Orthorhombic Sc3Ag2RhGe3 from first principles

This crystal was derived from ScRhGe (P-62m) by replacing 66.7% of the Rh by Ag in an ordered pattern.

Structure relaxed by r2SCAN in our DFT code. Relaxed separately: the hybrid HSE06 (our DFT code), PBEsol (our DFT code) and the machine-learned potential SevenNet-l3i5.

Computing times, on virtual CPUs of a shared AMD EPYC server
Method | k-points | One run
r2SCAN (our DFT code) | 5×5×8 | 84 s on 1 CPU
r2SCAN (VASP) | 5×5×8 | not given
PBEsol (our DFT code) | 5×5×8 | 52 s on 1 CPU
r2SCAN+SOC (our DFT code) | 5×5×8 | 2.1 min on 2 CPUs
TM (VASP) | 5×5×8 | not given
HSE06 (our DFT code) | 5×5×8 | 1.7 min on 6 CPUs
SevenNet-l3i5 | n/a | under 1 s on 1 CPU
One run is the wall time to compute the 9-atom cell from scratch, at fixed geometry with those k-points, plus any analysis of its bands, orbitals and charges, which differs between methods.

HSE06 tends to make a metal's bands too wide and its moments too large, so a GGA is often nearer to measurement. The density of states is a broadened average over interpolated bands, and can be 20% or more from the value at the Fermi level itself.

data_Sc3Ag2RhGe3
_symmetry_space_group_name_H-M 'Amm2'
_symmetry_Int_Tables_number 38
_cell_length_a 3.962
_cell_length_b 12.011
_cell_length_c 6.708
_cell_angle_alpha 90
_cell_angle_beta 90
_cell_angle_gamma 90
loop_
_atom_site_label
_atom_site_fract_x
_atom_site_fract_y
_atom_site_fract_z
Sc1 0 0.2905 0.294
Sc2 0 0 0.4296
Ge1 0 0 0.9759
Ge2 0.5 0.3394 0.007
Ag1 0.5 0.1265 0.1214
Rh1 0.5 0 0.7496

Property | r2SCAN | HSE06 | PBEsol | SevenNet-l3i5
Formation energy (eV/atom) | −0.736 | −0.777 | −0.748 | −0.711
Volume per atom (Å³) | 17.73 | 17.77 | 17.28 | 18.09
Bulk modulus (GPa) | n/a | n/a | 119 | 110
Density of states within 0.4 eV of E_F (states/eV per atom) | 0.45 | 0.36 | 0.49 | n/a
Shear modulus (GPa) | n/a | n/a | 58 | 37
Debye temperature from elasticity (K) | n/a | n/a | 364 | 298

It has no band gap in r2SCAN. It has none in HSE06 either.

At 0 K, SevenNet-l3i5 finds it unstable, with imaginary vibration in a supercell of 72 atoms (down to 35i cm⁻¹).